Relaxed structures: K3Cl2Br

In K3Cl2Br, every K atom was replaced by Na, Rb or Cs. Each began in the structure of K3Cl2Br, and the atoms and the lattice relaxed within its symmetry.

K3Cl2Br (P-3m1), relaxed in PBEsol (VASP):
{"group": "P-3m1", "cell": {"a": 4.487, "c": 11.012}, "sites": [["Br", "1b", 0, 0, 0.5], ["Cl", "2d", "1/3", "2/3", 0.1612], ["K", "1a", 0, 0, 0], ["K", "2d", "1/3", "2/3", 0.6775]]}

K3Cl2Br (P-3m1), relaxed in LDA (ABINIT):
{"group": "P-3m1", "cell": {"a": 4.362, "c": 10.702}, "sites": [["Br", "1b", 0, 0, 0.5], ["Cl", "2d", "1/3", "2/3", 0.1608], ["K", "1a", 0, 0, 0], ["K", "2d", "1/3", "2/3", 0.6781]]}

K3Cl2Br (P-3m1), relaxed in PBEsol+D3 (SIESTA):
{"group": "P-3m1", "cell": {"a": 4.482, "c": 11.005}, "sites": [["Br", "1b", 0, 0, 0.5], ["Cl", "2d", "1/3", "2/3", 0.1613], ["K", "1a", 0, 0, 0], ["K", "2d", "1/3", "2/3", 0.6773]]}

Na3Cl2Br (P-3m1), relaxed in PBEsol (VASP):
{"group": "P-3m1", "cell": {"a": 4.034, "c": 9.886}, "sites": [["Br", "1b", 0, 0, 0.5], ["Cl", "2d", "1/3", "2/3", 0.1608], ["Na", "1a", 0, 0, 0], ["Na", "2d", "1/3", "2/3", 0.6783]]}

Na3Cl2Br (P-3m1), relaxed in PBEsol+D3 (SIESTA):
{"group": "P-3m1", "cell": {"a": 4.019, "c": 9.833}, "sites": [["Br", "1b", 0, 0, 0.5], ["Cl", "2d", "1/3", "2/3", 0.1611], ["Na", "1a", 0, 0, 0], ["Na", "2d", "1/3", "2/3", 0.6778]]}

Rb3Cl2Br (P-3m1), relaxed in PBEsol (VASP):
{"group": "P-3m1", "cell": {"a": 4.695, "c": 11.521}, "sites": [["Br", "1b", 0, 0, 0.5], ["Cl", "2d", "1/3", "2/3", 0.1613], ["Rb", "1a", 0, 0, 0], ["Rb", "2d", "1/3", "2/3", 0.6772]]}

Rb3Cl2Br (P-3m1), relaxed in PBEsol+D3 (SIESTA):
{"group": "P-3m1", "cell": {"a": 4.702, "c": 11.543}, "sites": [["Br", "1b", 0, 0, 0.5], ["Cl", "2d", "1/3", "2/3", 0.1613], ["Rb", "1a", 0, 0, 0], ["Rb", "2d", "1/3", "2/3", 0.6772]]}

Cs3Cl2Br (P-3m1), relaxed in PBEsol (VASP):
{"group": "P-3m1", "cell": {"a": 4.945, "c": 12.136}, "sites": [["Br", "1b", 0, 0, 0.5], ["Cl", "2d", "1/3", "2/3", 0.1615], ["Cs", "1a", 0, 0, 0], ["Cs", "2d", "1/3", "2/3", 0.6771]]}

Cs3Cl2Br (P-3m1), relaxed in PBEsol+D3 (SIESTA):
{"group": "P-3m1", "cell": {"a": 4.927, "c": 12.116}, "sites": [["Br", "1b", 0, 0, 0.5], ["Cl", "2d", "1/3", "2/3", 0.1613], ["Cs", "1a", 0, 0, 0], ["Cs", "2d", "1/3", "2/3", 0.6774]]}

Rb3Cl2Br (P-3m1), held on the lattice of K3Cl2Br, relaxed in PBEsol (VASP):
{"group": "P-3m1", "cell": {"a": 4.487, "c": 11.012}, "sites": [["Br", "1b", 0, 0, 0.5], ["Cl", "2d", "1/3", "2/3", 0.1609], ["Rb", "1a", 0, 0, 0], ["Rb", "2d", "1/3", "2/3", 0.6782]]}

Rb3Cl2Br (P-3m1), held on the lattice of K3Cl2Br, relaxed in PBEsol+D3 (SIESTA):
{"group": "P-3m1", "cell": {"a": 4.482, "c": 11.005}, "sites": [["Br", "1b", 0, 0, 0.5], ["Cl", "2d", "1/3", "2/3", 0.1606], ["Rb", "1a", 0, 0, 0], ["Rb", "2d", "1/3", "2/3", 0.6787]]}
